Relaxed structures: CoCuAl

A uniaxial stress strained CoCuAl along [110]. Positive strain is tensile. The atoms and the rest of the lattice relaxed, so that the only stress is the imposed one.

CoCuAl (I4mm), -1.2% uniaxial strain along [110], relaxed in r2SCAN (our DFT code):
{"group": "Fmm2", "cell": {"a": 3.965, "b": 4.003, "c": 8.703}, "sites": [["Al", "4a", 0, 0, 0.0074], ["Co", "4a", 0, 0, 0.6613], ["Cu", "4a", 0, 0, 0.3312]]}

CoCuAl (I4mm), -1.2% uniaxial strain along [110], relaxed in PBEsol (our DFT code):
{"group": "Fmm2", "cell": {"a": 3.959, "b": 3.995, "c": 8.704}, "sites": [["Al", "4a", 0, 0, 0.0074], ["Co", "4a", 0, 0, 0.6617], ["Cu", "4a", 0, 0, 0.3309]]}

CoCuAl (I4mm), -1.2% uniaxial strain along [110], relaxed in BEEF-vdW (VASP):
{"group": "Fmm2", "cell": {"a": 4.021, "b": 4.058, "c": 8.864}, "sites": [["Al", "4a", 0, 0, 0.0083], ["Co", "4a", 0, 0, 0.6602], ["Cu", "4a", 0, 0, 0.3315]]}

CoCuAl (I4mm), -2.4% uniaxial strain along [110], relaxed in r2SCAN (our DFT code):
{"group": "Fmm2", "cell": {"a": 3.917, "b": 3.993, "c": 8.8}, "sites": [["Al", "4a", 0, 0, 0.0076], ["Co", "4a", 0, 0, 0.6613], ["Cu", "4a", 0, 0, 0.3311]]}

CoCuAl (I4mm), -2.4% uniaxial strain along [110], relaxed in PBEsol (our DFT code):
{"group": "Fmm2", "cell": {"a": 3.911, "b": 3.983, "c": 8.807}, "sites": [["Al", "4a", 0, 0, 0.0076], ["Co", "4a", 0, 0, 0.6617], ["Cu", "4a", 0, 0, 0.3307]]}

CoCuAl (I4mm), -2.4% uniaxial strain along [110], relaxed in BEEF-vdW (VASP):
{"group": "Fmm2", "cell": {"a": 3.972, "b": 4.046, "c": 8.97}, "sites": [["Al", "4a", 0, 0, 0.0085], ["Co", "4a", 0, 0, 0.6602], ["Cu", "4a", 0, 0, 0.3314]]}

CoCuAl (I4mm), -3.6% uniaxial strain along [110], relaxed in r2SCAN (our DFT code):
{"group": "Fmm2", "cell": {"a": 3.869, "b": 3.982, "c": 8.906}, "sites": [["Al", "4a", 0, 0, 0.0078], ["Co", "4a", 0, 0, 0.6614], ["Cu", "4a", 0, 0, 0.3308]]}

CoCuAl (I4mm), -3.6% uniaxial strain along [110], relaxed in PBEsol (our DFT code):
{"group": "Fmm2", "cell": {"a": 3.863, "b": 3.971, "c": 8.92}, "sites": [["Al", "4a", 0, 0, 0.0077], ["Co", "4a", 0, 0, 0.6618], ["Cu", "4a", 0, 0, 0.3305]]}

CoCuAl (I4mm), -3.6% uniaxial strain along [110], relaxed in BEEF-vdW (VASP):
{"group": "Fmm2", "cell": {"a": 3.923, "b": 4.034, "c": 9.084}, "sites": [["Al", "4a", 0, 0, 0.0086], ["Co", "4a", 0, 0, 0.6603], ["Cu", "4a", 0, 0, 0.3311]]}

CoCuAl (I4mm), -3.6% uniaxial strain along [110], other dimensions held, relaxed in r2SCAN (our DFT code):
{"group": "Fmm2", "cell": {"a": 3.869, "b": 4.014, "c": 8.613}, "sites": [["Al", "4a", 0, 0, 0.0068], ["Co", "4a", 0, 0, 0.6616], ["Cu", "4a", 0, 0, 0.3316]]}

CoCuAl (I4mm), -3.6% uniaxial strain along [110], other dimensions held, relaxed in PBEsol (our DFT code):
{"group": "Fmm2", "cell": {"a": 3.863, "b": 4.007, "c": 8.607}, "sites": [["Al", "4a", 0, 0, 0.0067], ["Co", "4a", 0, 0, 0.6619], ["Cu", "4a", 0, 0, 0.3314]]}

CoCuAl (I4mm), -3.6% uniaxial strain along [110], other dimensions held, relaxed in BEEF-vdW (VASP):
{"group": "Fmm2", "cell": {"a": 3.923, "b": 4.07, "c": 8.767}, "sites": [["Al", "4a", 0, 0, 0.0075], ["Co", "4a", 0, 0, 0.6606], ["Cu", "4a", 0, 0, 0.3319]]}
